Relaxed structures: AlPO4

The amount of Si in strained AlPO4 was varied, by putting it in place of one Al atom in cells of 48 and 30 atoms. In each cell the atoms and the lattice normal to the strained plane relaxed.

Si substituting for Al in AlPO4 (I-4), under -1.5% of biaxial strain in the (001) plane, 12.5% Si, relaxed in PBEsol:
{"group": "I-4", "cell": {"a": 9.922, "c": 14.859}, "sites": [["Al", "2b", 0, 0, 0.5], ["Al", "4f", 0, 0.5, 0.0029], ["Al", "8g", 0.2481, 0.7494, 0.2509], ["O", "8g", 0.048, 0.8722, 0.9378], ["O", "8g", 0.0536, 0.8649, 0.4335], ["O", "8g", 0.0542, 0.3623, 0.9375], ["O", "8g", 0.0573, 0.3647, 0.4329], ["O", "8g", 0.1111, 0.6956, 0.3146], ["O", "8g", 0.1135, 0.1963, 0.816], ["O", "8g", 0.1181, 0.1931, 0.3164], ["O", "8g", 0.1207, 0.7016, 0.8234], ["P", "8g", 0.0015, 0.2497, 0.8768], ["P", "8g", 0.0025, 0.249, 0.3745], ["Si", "2a", 0, 0, 0]]}

Si substituting for Al in AlPO4 (I-4), under -1.5% of biaxial strain in the (001) plane, 20% Si, relaxed in PBEsol:
{"group": "I-4", "cell": {"a": 11.093, "c": 7.433}, "sites": [["Al", "8g", 0.1009, 0.2983, 0.9998], ["O", "8g", 0.0094, 0.8784, 0.3761], ["O", "8g", 0.0223, 0.7149, 0.1471], ["O", "8g", 0.0726, 0.5876, 0.632], ["O", "8g", 0.1075, 0.1672, 0.8661], ["O", "8g", 0.1882, 0.7358, 0.3768], ["P", "2d", 0, 0.5, 0.75], ["P", "8g", 0.0999, 0.8031, 0.2545], ["Si", "2b", 0, 0, 0.5]]}
